Crystal record: Pd3Bi2AlCl2 (I-4m2)

Pd3Bi2AlCl2 was built from Pd3In2AlI2 (I-4m2; itself made from Pd5AlI2 by substitution) by replacing In by Bi, then replacing I by Cl.

PBE+D3(BJ): plane-wave DFT (VASP), gave the structure

Computing times, on virtual CPUs of a shared server
Method | k-points | Work | Runs | Total CPU time
PBE+D3(BJ) (VASP) | 10×10×10 | 4 cells of 8 atoms, relaxed | 22 | 79 min
This crystal was computed as one of a series. A total includes any relaxation, mostly from another method's geometry, and further runs for band edges, spin states, other properties or references, whose cells and meshes can differ.

A machine-learned potential finds that this structure, once disturbed, distorts and gains at least 101 meV per atom. The density of states is a broadened average over interpolated bands, and can be 20% or more from the value at the Fermi level itself.

Formation energy (eV/atom): PBE+D3(BJ) gives −0.485
Volume per atom (Å³): PBE+D3(BJ) gives 21.78
Density of states at E_F (states/eV per atom): PBE+D3(BJ) gives 0.32

It has no band gap in PBE+D3(BJ).

The crystal is tetragonal, I-4m2 (No. 119), with a = 3.620 Å, c = 26.597 Å. Its sites are Al 2b (0, 0, 1/2); Pd 4f (1/2, 0, 0.0748), 2a (0, 0, 0); Bi 4f (0, 1/2, 0.1241); Cl 4e (0, 0, 0.2031).